Relaxed structures: CaSnS2

The crystal structure of CaSnS2 was changed from P21/m to Pmn21 or P4/mmm. The composition was held, and the atoms and the lattice relaxed within each structure's symmetry.

CaSnS2 (P4/nmm), started as P21/m, relaxed in vdW-DF3-opt2 (Quantum ESPRESSO):
{"group": "P4/nmm", "origin": 2, "cell": {"a": 4.055, "c": 11.522}, "sites": [["Ca", "2c", 0.25, 0.25, 0.3759], ["S", "2c", 0.25, 0.25, 0.1327], ["S", "2c", 0.25, 0.25, 0.6221], ["Sn", "2c", 0.25, 0.25, 0.8712]]}

CaSnS2 (P4/nmm), started as P21/m, relaxed in WC (GPAW):
{"group": "P4/nmm", "origin": 2, "cell": {"a": 4.03, "c": 11.448}, "sites": [["Ca", "2c", 0.25, 0.25, 0.3752], ["S", "2c", 0.25, 0.25, 0.1297], ["S", "2c", 0.25, 0.25, 0.6228], ["Sn", "2c", 0.25, 0.25, 0.8727]]}

CaSnS2 (P4/nmm), started as P21/m, relaxed in SCAN0 (VASP):
{"group": "P4/nmm", "origin": 2, "cell": {"a": 4.065, "c": 11.71}, "sites": [["Ca", "2c", 0.25, 0.25, 0.3774], ["S", "2c", 0.25, 0.25, 0.1442], ["S", "2c", 0.25, 0.25, 0.6238], ["Sn", "2c", 0.25, 0.25, 0.8629]]}

CaSnS2 (P4/nmm), started as P21/m, relaxed in LDA (SIESTA):
{"group": "P4/nmm", "origin": 2, "cell": {"a": 4.008, "c": 11.362}, "sites": [["Ca", "2c", 0.25, 0.25, 0.3759], ["S", "2c", 0.25, 0.25, 0.131], ["S", "2c", 0.25, 0.25, 0.6219], ["Sn", "2c", 0.25, 0.25, 0.8725]]}

CaSnS2 (P4/mmm), relaxed in vdW-DF3-opt2 (Quantum ESPRESSO) (doubtful: the k-mesh, or the interpolation on it, may be too coarse):
{"group": "P4/mmm", "cell": {"a": 4.053, "c": 5.727}, "sites": [["Ca", "1a", 0, 0, 0], ["S", "1b", 0, 0, 0.5], ["S", "1c", 0.5, 0.5, 0], ["Sn", "1d", 0.5, 0.5, 0.5]]}

CaSnS2 (P4/mmm), relaxed in SCAN0 (VASP):
{"group": "P4/mmm", "cell": {"a": 4.07, "c": 5.741}, "sites": [["Ca", "1a", 0, 0, 0], ["S", "1b", 0, 0, 0.5], ["S", "1c", 0.5, 0.5, 0], ["Sn", "1d", 0.5, 0.5, 0.5]]}

CaSnS2 (P4/mmm), relaxed in LDA (SIESTA) (doubtful: the k-mesh, or the interpolation on it, may be too coarse):
{"group": "P4/mmm", "cell": {"a": 4.006, "c": 5.66}, "sites": [["Ca", "1a", 0, 0, 0], ["S", "1b", 0, 0, 0.5], ["S", "1c", 0.5, 0.5, 0], ["Sn", "1d", 0.5, 0.5, 0.5]]}
